Mg2CdZnS4 (P-4m2)

Mg2CdZnS4 was modelled from Mg2CdZnTe4 (P-4m2; itself made from MgCdTe2 by substitution) by replacing Te by S.

Method
We optimised the atoms and lattice with plane-wave r2SCAN in our DFT code, keeping the symmetry. We then ran the hybrid HSE06 (our DFT code) on the result.

Computing times, on virtual CPUs of a shared AMD EPYC server
Method | k-points | One run
r2SCAN (our DFT code) | 7×7×3 | 45 s on 1 CPU
r2SCAN+D3(BJ) (VASP) | 7×7×3 | not given
TM (VASP) | 7×7×3 | not given
HSE06 (our DFT code) | 4×4×2 | 88 s on 1 CPU
DD-RSH-CAM+SOC (our DFT code) | 4×4×1 | 3.9 min on 2 CPUs
One run is the wall time to compute the 8-atom cell from scratch, at fixed geometry with those k-points, plus any analysis of its bands, orbitals and charges, which differs between methods. One run of DD-RSH-CAM+SOC (our DFT code) leaves out the run for its permittivity. Semilocal runs correct the energies, forces and stresses of HSE06 (our DFT code) for a coarse k-mesh, and a single run's time leaves them out.

The formation energy's elemental references include the S8 molecule. For the thermal conductivity, force constants were fitted to randomly displaced supercells, with k-meshes of their own, for the phonons' Boltzmann equation with three-phonon, four-phonon and isotope scattering. The crystal is perfect, ordered and at its 0 K volume, and conduction and scattering by electrons are left out. With r2SCAN or PBEsol, half of about 90 measured crystals came within a fifth and nine in ten within a factor of 2, not counting the softest and most anharmonic, for which no value is given. A random alloy can conduct several times less than an ordered one, and tens of times less if its masses differ widely. A learned potential lacks long-range dipole forces, and is typically 10 to 25% from DFT. The HSE06 k-mesh is coarse, which can put its gap about 0.05 eV off.

Structure
data_Mg2CdZnS4
_symmetry_space_group_name_H-M 'P-4m2'
_symmetry_Int_Tables_number 115
_cell_length_a 3.987
_cell_length_b 3.987
_cell_length_c 11.33
_cell_angle_alpha 90
_cell_angle_beta 90
_cell_angle_gamma 90
loop_
_atom_site_label
_atom_site_fract_x
_atom_site_fract_y
_atom_site_fract_z
Mg1 0.5 0.5 0.2379
Zn1 0 0 0
Cd1 0 0 0.5
S1 0 0.5 0.1129
S2 0.5 0 0.3622

Stability
At 0 K, r2SCAN finds no imaginary vibration at the zone centre.

Properties
Method | Band gap (eV) | Formation energy (eV/atom) | Volume per atom (Å³) | Mean lattice thermal conductivity at 300 K (W/(m K))
r2SCAN | 2.86 | −1.276 | 22.51 | 10.06
HSE06 | 3.41 | n/a | n/a | n/a

In r2SCAN the gap is direct; the valence edge is mainly S p; the conduction edge is mainly S s, Cd s and Mg s.